Relaxed structures: In2Ga4P5As

In In2Ga4P5As, one Ga atom in 16 (site 2 of 4) was replaced by Si, Cd or Pb. All runs used one cell of 48 atoms, in which the atoms and the lattice relaxed.

Si substituting for Ga (site 2 of 4) in In2Ga4P5As (P3m1), 1 in 16, relaxed in r2SCAN:
{"group": "P3m1", "cell": {"a": 7.992, "c": 19.524}, "sites": [["As", "1a", 0, 0, 0.4584], ["As", "3d", 0.5003, 0.0005, 0.4616], ["Ga", "1b", "1/3", "2/3", 0.6611], ["Ga", "1c", "2/3", "1/3", 0.0008], ["Ga", "1c", "2/3", "1/3", 0.5042], ["Ga", "3d", 0.0052, 0.5026, 0.3367], ["Ga", "3d", 0.1665, 0.3331, 0.9985], ["Ga", "3d", 0.1676, 0.3353, 0.5029], ["Ga", "3d", 0.3335, 0.1667, 0.6619], ["In", "1a", 0, 0, 0.8311], ["In", "1b", "1/3", "2/3", 0.1678], ["In", "3d", 0.3296, 0.1648, 0.1691], ["In", "3d", 0.5001, 0.0001, 0.8314], ["P", "1a", 0, 0, 0.9616], ["P", "1b", "1/3", "2/3", 0.2983], ["P", "1b", "1/3", "2/3", 0.7818], ["P", "1c", "2/3", "1/3", 0.1229], ["P", "1c", "2/3", "1/3", 0.6245], ["P", "3d", 0.166, 0.3319, 0.6237], ["P", "3d", 0.1667, 0.3334, 0.1193], ["P", "3d", 0.3228, 0.1614, 0.3011], ["P", "3d", 0.3334, 0.1667, 0.7821], ["P", "3d", 0.5004, 0.0008, 0.9623], ["Si", "1a", 0, 0, 0.3359]]}

Si substituting for Ga (site 2 of 4) in In2Ga4P5As (P3m1), 1 in 16, relaxed in PBEsol:
{"group": "P3m1", "cell": {"a": 7.969, "c": 19.455}, "sites": [["As", "1a", 0, 0, 0.4585], ["As", "3d", 0.5003, 0.0007, 0.4617], ["Ga", "1b", "1/3", "2/3", 0.6609], ["Ga", "1c", "2/3", "1/3", 0.0006], ["Ga", "1c", "2/3", "1/3", 0.5045], ["Ga", "3d", 0.0055, 0.5027, 0.3367], ["Ga", "3d", 0.1665, 0.333, 0.9982], ["Ga", "3d", 0.1676, 0.3352, 0.5031], ["Ga", "3d", 0.3335, 0.1668, 0.6619], ["In", "1a", 0, 0, 0.8311], ["In", "1b", "1/3", "2/3", 0.1675], ["In", "3d", 0.3296, 0.1648, 0.1689], ["In", "3d", 0.5, 0.0001, 0.8315], ["P", "1a", 0, 0, 0.9616], ["P", "1b", "1/3", "2/3", 0.2979], ["P", "1b", "1/3", "2/3", 0.7819], ["P", "1c", "2/3", "1/3", 0.1228], ["P", "1c", "2/3", "1/3", 0.625], ["P", "3d", 0.166, 0.3319, 0.624], ["P", "3d", 0.1667, 0.3334, 0.1192], ["P", "3d", 0.3237, 0.1618, 0.3008], ["P", "3d", 0.3334, 0.1667, 0.7824], ["P", "3d", 0.5004, 0.0008, 0.9622], ["Si", "1a", 0, 0, 0.3358]]}

Si substituting for Ga (site 2 of 4) in In2Ga4P5As (P3m1), 1 in 16, relaxed in r2SCAN+rVV10:
{"group": "P3m1", "cell": {"a": 7.965, "c": 19.457}, "sites": [["As", "1a", 0, 0, 0.4585], ["As", "3d", 0.5003, 0.0005, 0.4615], ["Ga", "1b", "1/3", "2/3", 0.6609], ["Ga", "1c", "2/3", "1/3", 0.0009], ["Ga", "1c", "2/3", "1/3", 0.5041], ["Ga", "3d", 0.005, 0.5025, 0.3366], ["Ga", "3d", 0.1665, 0.333, 0.9985], ["Ga", "3d", 0.1676, 0.3352, 0.5028], ["Ga", "3d", 0.3335, 0.1667, 0.6617], ["In", "1a", 0, 0, 0.8311], ["In", "1b", "1/3", "2/3", 0.1679], ["In", "3d", 0.3297, 0.1648, 0.1693], ["In", "3d", 0.5, 0.0001, 0.8315], ["P", "1a", 0, 0, 0.9616], ["P", "1b", "1/3", "2/3", 0.2985], ["P", "1b", "1/3", "2/3", 0.7817], ["P", "1c", "2/3", "1/3", 0.1229], ["P", "1c", "2/3", "1/3", 0.6245], ["P", "3d", 0.166, 0.3319, 0.6236], ["P", "3d", 0.1667, 0.3334, 0.1193], ["P", "3d", 0.3232, 0.1616, 0.3012], ["P", "3d", 0.3334, 0.1667, 0.782], ["P", "3d", 0.5004, 0.0008, 0.9624], ["Si", "1a", 0, 0, 0.336]]}

Cd substituting for Ga (site 2 of 4) in In2Ga4P5As (P3m1), 1 in 16, spin-polarized, relaxed in r2SCAN:
{"group": "P3m1", "cell": {"a": 7.991, "c": 19.658}, "sites": [["As", "1a", 0, 0, 0.4672], ["As", "3d", 0.0007, 0.5003, 0.4612], ["Cd", "1a", 0, 0, 0.3355], ["Ga", "1b", "1/3", "2/3", 0.6642], ["Ga", "1c", "2/3", "1/3", 0.5036], ["Ga", "1c", "2/3", "1/3", 0.9971], ["Ga", "3d", 0.1666, 0.3333, 0.5057], ["Ga", "3d", 0.1667, 0.3334, 0.9996], ["Ga", "3d", 0.3334, 0.1667, 0.6624], ["Ga", "3d", 0.5019, 0.0038, 0.3352], ["In", "1a", 0, 0, 0.8316], ["In", "1b", "1/3", "2/3", 0.1693], ["In", "3d", 0.3374, 0.1687, 0.1681], ["In", "3d", 0.5001, 0.0002, 0.8315], ["P", "1a", 0, 0, 0.9617], ["P", "1b", "1/3", "2/3", 0.2992], ["P", "1b", "1/3", "2/3", 0.7835], ["P", "1c", "2/3", "1/3", 0.1156], ["P", "1c", "2/3", "1/3", 0.6244], ["P", "3d", 0.0007, 0.5004, 0.9612], ["P", "3d", 0.1666, 0.3332, 0.1194], ["P", "3d", 0.1678, 0.3356, 0.626], ["P", "3d", 0.3335, 0.1667, 0.7824], ["P", "3d", 0.3471, 0.1736, 0.2962]]}

Cd substituting for Ga (site 2 of 4) in In2Ga4P5As (P3m1), 1 in 16, spin-polarized, relaxed in PBEsol:
{"group": "P3m1", "cell": {"a": 7.964, "c": 19.584}, "sites": [["As", "1a", 0, 0, 0.4664], ["As", "3d", 0.0008, 0.5004, 0.4609], ["Cd", "1a", 0, 0, 0.335], ["Ga", "1b", "1/3", "2/3", 0.6643], ["Ga", "1c", "2/3", "1/3", 0.5036], ["Ga", "1c", "2/3", "1/3", 0.997], ["Ga", "3d", 0.1666, 0.3332, 0.5057], ["Ga", "3d", 0.1667, 0.3333, 0.9996], ["Ga", "3d", 0.3334, 0.1667, 0.6624], ["Ga", "3d", 0.502, 0.0039, 0.3346], ["In", "1a", 0, 0, 0.8318], ["In", "1b", "1/3", "2/3", 0.1694], ["In", "3d", 0.3375, 0.1687, 0.1682], ["In", "3d", 0.5001, 0.0003, 0.8318], ["P", "1a", 0, 0, 0.9618], ["P", "1b", "1/3", "2/3", 0.2991], ["P", "1b", "1/3", "2/3", 0.7838], ["P", "1c", "2/3", "1/3", 0.1157], ["P", "1c", "2/3", "1/3", 0.6245], ["P", "3d", 0.0008, 0.5004, 0.9613], ["P", "3d", 0.1665, 0.333, 0.1195], ["P", "3d", 0.1678, 0.3356, 0.6262], ["P", "3d", 0.3334, 0.1667, 0.7826], ["P", "3d", 0.3455, 0.1727, 0.2963]]}

Cd substituting for Ga (site 2 of 4) in In2Ga4P5As (P3m1), 1 in 16, spin-polarized, relaxed in r2SCAN+rVV10:
{"group": "P3m1", "cell": {"a": 7.963, "c": 19.597}, "sites": [["As", "1a", 0, 0, 0.4672], ["As", "3d", 0.0007, 0.5003, 0.4612], ["Cd", "1a", 0, 0, 0.3356], ["Ga", "1b", "1/3", "2/3", 0.6641], ["Ga", "1c", "2/3", "1/3", 0.5035], ["Ga", "1c", "2/3", "1/3", 0.997], ["Ga", "3d", 0.1667, 0.3334, 0.5056], ["Ga", "3d", 0.1667, 0.3334, 0.9996], ["Ga", "3d", 0.3334, 0.1667, 0.6622], ["Ga", "3d", 0.5018, 0.0036, 0.3353], ["In", "1a", 0, 0, 0.8317], ["In", "1b", "1/3", "2/3", 0.1695], ["In", "3d", 0.3374, 0.1687, 0.1683], ["In", "3d", 0.5001, 0.0003, 0.8316], ["P", "1a", 0, 0, 0.9617], ["P", "1b", "1/3", "2/3", 0.2994], ["P", "1b", "1/3", "2/3", 0.7834], ["P", "1c", "2/3", "1/3", 0.1155], ["P", "1c", "2/3", "1/3", 0.6243], ["P", "3d", 0.0008, 0.5004, 0.9612], ["P", "3d", 0.1666, 0.3332, 0.1194], ["P", "3d", 0.1678, 0.3357, 0.626], ["P", "3d", 0.3334, 0.1667, 0.7823], ["P", "3d", 0.347, 0.1735, 0.2964]]}

Pb substituting for Ga (site 2 of 4) in In2Ga4P5As (P3m1), 1 in 16, spin-polarized, relaxed in r2SCAN:
{"group": "P3m1", "cell": {"a": 8.034, "c": 19.691}, "sites": [["As", "1a", 0, 0, 0.475], ["As", "3d", 0.5002, 0.0003, 0.4621], ["Ga", "1b", "1/3", "2/3", 0.6655], ["Ga", "1c", "2/3", "1/3", 0.505], ["Ga", "1c", "2/3", "1/3", 0.9955], ["Ga", "3d", 0.0004, 0.5002, 0.3367], ["Ga", "3d", 0.1668, 0.3336, 0.9985], ["Ga", "3d", 0.1697, 0.3393, 0.5073], ["Ga", "3d", 0.3336, 0.1668, 0.663], ["In", "1a", 0, 0, 0.8314], ["In", "1b", "1/3", "2/3", 0.1682], ["In", "3d", 0.3376, 0.1688, 0.1644], ["In", "3d", 0.5002, 0.0004, 0.8312], ["P", "1a", 0, 0, 0.9616], ["P", "1b", "1/3", "2/3", 0.2988], ["P", "1b", "1/3", "2/3", 0.7843], ["P", "1c", "2/3", "1/3", 0.114], ["P", "1c", "2/3", "1/3", 0.6252], ["P", "3d", 0.0008, 0.5004, 0.9608], ["P", "3d", 0.1671, 0.3343, 0.1188], ["P", "3d", 0.1681, 0.3361, 0.627], ["P", "3d", 0.3333, 0.1667, 0.7828], ["P", "3d", 0.3635, 0.1818, 0.2937], ["Pb", "1a", 0, 0, 0.3363]]}

Pb substituting for Ga (site 2 of 4) in In2Ga4P5As (P3m1), 1 in 16, spin-polarized, relaxed in PBEsol:
{"group": "P3m1", "cell": {"a": 8.009, "c": 19.617}, "sites": [["As", "1a", 0, 0, 0.4746], ["As", "3d", 0.5002, 0.0004, 0.4621], ["Ga", "1b", "1/3", "2/3", 0.6655], ["Ga", "1c", "2/3", "1/3", 0.5052], ["Ga", "1c", "2/3", "1/3", 0.9952], ["Ga", "3d", 0.0012, 0.5006, 0.3366], ["Ga", "3d", 0.1668, 0.3335, 0.9982], ["Ga", "3d", 0.1698, 0.3396, 0.5074], ["Ga", "3d", 0.3336, 0.1668, 0.663], ["In", "1a", 0, 0, 0.8316], ["In", "1b", "1/3", "2/3", 0.1681], ["In", "3d", 0.3375, 0.1688, 0.1644], ["In", "3d", 0.5002, 0.0004, 0.8314], ["P", "1a", 0, 0, 0.9616], ["P", "1b", "1/3", "2/3", 0.2985], ["P", "1b", "1/3", "2/3", 0.7845], ["P", "1c", "2/3", "1/3", 0.114], ["P", "1c", "2/3", "1/3", 0.6255], ["P", "3d", 0.0009, 0.5004, 0.9609], ["P", "3d", 0.1671, 0.3343, 0.1188], ["P", "3d", 0.1679, 0.3359, 0.6272], ["P", "3d", 0.3333, 0.1666, 0.783], ["P", "3d", 0.3637, 0.1818, 0.2936], ["Pb", "1a", 0, 0, 0.3358]]}

Pb substituting for Ga (site 2 of 4) in In2Ga4P5As (P3m1), 1 in 16, spin-polarized, relaxed in r2SCAN+rVV10:
{"group": "P3m1", "cell": {"a": 8.005, "c": 19.625}, "sites": [["As", "1a", 0, 0, 0.4751], ["As", "3d", 0.5001, 0.0003, 0.4621], ["Ga", "1b", "1/3", "2/3", 0.6655], ["Ga", "1c", "2/3", "1/3", 0.5048], ["Ga", "1c", "2/3", "1/3", 0.9954], ["Ga", "3d", 0.0005, 0.5002, 0.3367], ["Ga", "3d", 0.1668, 0.3336, 0.9985], ["Ga", "3d", 0.1697, 0.3393, 0.5072], ["Ga", "3d", 0.3336, 0.1668, 0.6628], ["In", "1a", 0, 0, 0.8314], ["In", "1b", "1/3", "2/3", 0.1684], ["In", "3d", 0.3378, 0.1689, 0.1647], ["In", "3d", 0.5002, 0.0004, 0.8313], ["P", "1a", 0, 0, 0.9616], ["P", "1b", "1/3", "2/3", 0.2989], ["P", "1b", "1/3", "2/3", 0.7843], ["P", "1c", "2/3", "1/3", 0.1139], ["P", "1c", "2/3", "1/3", 0.6251], ["P", "3d", 0.0009, 0.5004, 0.9609], ["P", "3d", 0.1671, 0.3343, 0.1188], ["P", "3d", 0.1681, 0.3362, 0.627], ["P", "3d", 0.3333, 0.1667, 0.7827], ["P", "3d", 0.3639, 0.182, 0.2938], ["Pb", "1a", 0, 0, 0.3363]]}
